Crystal record: Mn5Ni (P4/mmm)

The starting structure is a calculated one from the Alexandria database (agm005445457).

We optimised the atoms and lattice with plane-wave PBEsol in VASP, keeping the symmetry. For comparison we relaxed it with the machine-learned potential MACE-MPA-0 and GAM (VASP).

Computing times, on virtual CPUs of a shared Intel Xeon server
Method | k-points | One run
PBEsol (VASP) | 14×14×3 | not given
GAM (VASP) | 14×14×3 | not given
MACE-MPA-0 | n/a | under 1 s on 1 CPU
PBEsol+DMFT (w2dynamics) | 20×20×4 | 15 min on 16 CPUs
One run is the wall time to compute the 6-atom cell from scratch, at fixed geometry with those k-points, plus any analysis of its bands, orbitals and charges, which differs between methods. DMFT's k-points and times are for primitive cells, which can have fewer atoms, and one run covers its bands and all the iterations of its loop.

The formation energy's elemental references include antiferromagnetic fcc Mn. GAM is a nonseparable gradient functional of the Minnesota family, made for molecules, including those with transition metals. The density of states is a broadened average over interpolated bands, and can be 20% or more from the value at the Fermi level itself. The spins were started parallel, and another order may lie lower.

The crystal is tetragonal (P4/mmm). Its primitive cell in POSCAR format:
Mn5Ni
1.0
2.446 0 0
0 2.446 0
0 0 10.4735
Mn Ni
5 1
Direct
0 0 0
0 0 0.3297
0 0 0.6703
0.5 0.5 0.1654
0.5 0.5 0.8346
0.5 0.5 0.5

At 0 K, MACE-MPA-0 finds no imaginary vibration at the zone centre.

Formation energy (eV/atom): MACE-MPA-0 gives −0.018
Spin moment per atom (μB): GAM gives 3.51
Volume per atom (Å³): MACE-MPA-0 gives 11.46
Bulk modulus (GPa): MACE-MPA-0 gives 116
Density of states at E_F (states/eV per atom): GAM gives 0.93

RPA@PBEsol in the program VASP has no result, as its energy scatters too much between k-meshes. Dynamical mean-field theory (PBEsol+DMFT in w2dynamics; U = 6 eV and J = 0.76 eV on Mn d; U = 8.5 eV and J = 0.93 eV on Ni d) describes the paramagnet at 600 K. Such results depend on U and J. The paramagnet is a metal whose quasiparticles are damped, so its mass enhancement is rough. It has a mass enhancement of 2.0 and unscreened d moments of up to 1.1 μB.